Relaxed structures: HgCdSeTe

Biaxial strain was applied to HgCdSeTe in the (010) plane. Positive strain is tensile. Indices refer to the conventional cell of the ordered crystal (Pmm2). On the tetragonal axes of the simpler crystal in which Cd and Hg aren't told apart, (010) is of the type {100}. The atoms and the rest of the lattice relaxed, so that the only stress is the imposed one.

HgCdSeTe (Pmm2), -1.5% biaxial strain in the (010) plane, relaxed in r2SCAN (VASP):
{"group": "Pmm2", "cell": {"a": 4.446, "b": 4.584, "c": 6.236}, "sites": [["Cd", "1a", 0, 0, 0.9786], ["Hg", "1d", 0.5, 0.5, 0.5116], ["Se", "1b", 0, 0.5, 0.7573], ["Te", "1c", 0.5, 0, 0.2525]]}

HgCdSeTe (Pmm2), -1.5% biaxial strain in the (010) plane, relaxed in PBEsol (VASP):
{"group": "Pmm2", "cell": {"a": 4.409, "b": 4.544, "c": 6.187}, "sites": [["Cd", "1a", 0, 0, 0.9789], ["Hg", "1d", 0.5, 0.5, 0.512], ["Se", "1b", 0, 0.5, 0.7567], ["Te", "1c", 0.5, 0, 0.2524]]}

HgCdSeTe (Pmm2), -1.5% biaxial strain in the (010) plane, relaxed in PBEsol+D3(BJ) (Quantum ESPRESSO):
{"group": "Pmm2", "cell": {"a": 4.358, "b": 4.503, "c": 6.12}, "sites": [["Cd", "1a", 0, 0, 0.9771], ["Hg", "1d", 0.5, 0.5, 0.5134], ["Se", "1b", 0, 0.5, 0.7573], ["Te", "1c", 0.5, 0, 0.2522]]}

HgCdSeTe (Pmm2), -1.5% biaxial strain in the (010) plane, relaxed in LDA (CP2K):
{"group": "Pmm2", "cell": {"a": 4.37, "b": 4.507, "c": 6.147}, "sites": [["Cd", "1a", 0, 0, 0.9782], ["Hg", "1d", 0.5, 0.5, 0.5135], ["Se", "1b", 0, 0.5, 0.756], ["Te", "1c", 0.5, 0, 0.2523]]}

HgCdSeTe (Pmm2), -3% biaxial strain in the (010) plane, relaxed in r2SCAN (VASP):
{"group": "Pmm2", "cell": {"a": 4.378, "b": 4.654, "c": 6.141}, "sites": [["Cd", "1a", 0, 0, 0.9746], ["Hg", "1d", 0.5, 0.5, 0.5081], ["Se", "1b", 0, 0.5, 0.7613], ["Te", "1c", 0.5, 0, 0.2561]]}

HgCdSeTe (Pmm2), -3% biaxial strain in the (010) plane, relaxed in PBEsol (VASP):
{"group": "Pmm2", "cell": {"a": 4.341, "b": 4.613, "c": 6.092}, "sites": [["Cd", "1a", 0, 0, 0.9748], ["Hg", "1d", 0.5, 0.5, 0.5085], ["Se", "1b", 0, 0.5, 0.7608], ["Te", "1c", 0.5, 0, 0.2559]]}

HgCdSeTe (Pmm2), -3% biaxial strain in the (010) plane, relaxed in PBEsol+D3(BJ) (Quantum ESPRESSO):
{"group": "Pmm2", "cell": {"a": 4.292, "b": 4.577, "c": 6.026}, "sites": [["Cd", "1a", 0, 0, 0.9726], ["Hg", "1d", 0.5, 0.5, 0.5094], ["Se", "1b", 0, 0.5, 0.7619], ["Te", "1c", 0.5, 0, 0.2561]]}

HgCdSeTe (Pmm2), -3% biaxial strain in the (010) plane, relaxed in LDA (CP2K):
{"group": "Pmm2", "cell": {"a": 4.304, "b": 4.578, "c": 6.053}, "sites": [["Cd", "1a", 0, 0, 0.9741], ["Hg", "1d", 0.5, 0.5, 0.51], ["Se", "1b", 0, 0.5, 0.7601], ["Te", "1c", 0.5, 0, 0.2558]]}

HgCdSeTe (Pmm2), -4.5% biaxial strain in the (010) plane, relaxed in r2SCAN (VASP):
{"group": "Pmm2", "cell": {"a": 4.311, "b": 4.726, "c": 6.046}, "sites": [["Cd", "1a", 0, 0, 0.97], ["Hg", "1d", 0.5, 0.5, 0.5043], ["Se", "1b", 0, 0.5, 0.7658], ["Te", "1c", 0.5, 0, 0.2599]]}

HgCdSeTe (Pmm2), -4.5% biaxial strain in the (010) plane, relaxed in PBEsol (VASP):
{"group": "Pmm2", "cell": {"a": 4.274, "b": 4.684, "c": 5.998}, "sites": [["Cd", "1a", 0, 0, 0.9703], ["Hg", "1d", 0.5, 0.5, 0.5047], ["Se", "1b", 0, 0.5, 0.7653], ["Te", "1c", 0.5, 0, 0.2597]]}

HgCdSeTe (Pmm2), -4.5% biaxial strain in the (010) plane, relaxed in PBEsol+D3(BJ) (Quantum ESPRESSO):
{"group": "Pmm2", "cell": {"a": 4.226, "b": 4.653, "c": 5.933}, "sites": [["Cd", "1a", 0, 0, 0.9675], ["Hg", "1d", 0.5, 0.5, 0.5052], ["Se", "1b", 0, 0.5, 0.7671], ["Te", "1c", 0.5, 0, 0.2602]]}

HgCdSeTe (Pmm2), -4.5% biaxial strain in the (010) plane, relaxed in LDA (CP2K):
{"group": "Pmm2", "cell": {"a": 4.237, "b": 4.651, "c": 5.959}, "sites": [["Cd", "1a", 0, 0, 0.9695], ["Hg", "1d", 0.5, 0.5, 0.5061], ["Se", "1b", 0, 0.5, 0.7648], ["Te", "1c", 0.5, 0, 0.2596]]}

HgCdSeTe (Pmm2), -4.5% biaxial strain in the (010) plane, other dimensions held, relaxed in r2SCAN (VASP):
{"group": "Pmm2", "cell": {"a": 4.311, "b": 4.519, "c": 6.046}, "sites": [["Cd", "1a", 0, 0, 0.975], ["Hg", "1d", 0.5, 0.5, 0.5098], ["Se", "1b", 0, 0.5, 0.7605], ["Te", "1c", 0.5, 0, 0.2547]]}

HgCdSeTe (Pmm2), -4.5% biaxial strain in the (010) plane, other dimensions held, relaxed in PBEsol (VASP):
{"group": "Pmm2", "cell": {"a": 4.274, "b": 4.477, "c": 5.998}, "sites": [["Cd", "1a", 0, 0, 0.9753], ["Hg", "1d", 0.5, 0.5, 0.5104], ["Se", "1b", 0, 0.5, 0.7601], ["Te", "1c", 0.5, 0, 0.2542]]}

HgCdSeTe (Pmm2), -4.5% biaxial strain in the (010) plane, other dimensions held, relaxed in PBEsol+D3(BJ) (Quantum ESPRESSO):
{"group": "Pmm2", "cell": {"a": 4.226, "b": 4.429, "c": 5.933}, "sites": [["Cd", "1a", 0, 0, 0.9733], ["Hg", "1d", 0.5, 0.5, 0.5121], ["Se", "1b", 0, 0.5, 0.7608], ["Te", "1c", 0.5, 0, 0.2538]]}

HgCdSeTe (Pmm2), -4.5% biaxial strain in the (010) plane, other dimensions held, relaxed in LDA (CP2K):
{"group": "Pmm2", "cell": {"a": 4.237, "b": 4.438, "c": 5.959}, "sites": [["Cd", "1a", 0, 0, 0.9746], ["Hg", "1d", 0.5, 0.5, 0.5121], ["Se", "1b", 0, 0.5, 0.7595], ["Te", "1c", 0.5, 0, 0.2539]]}
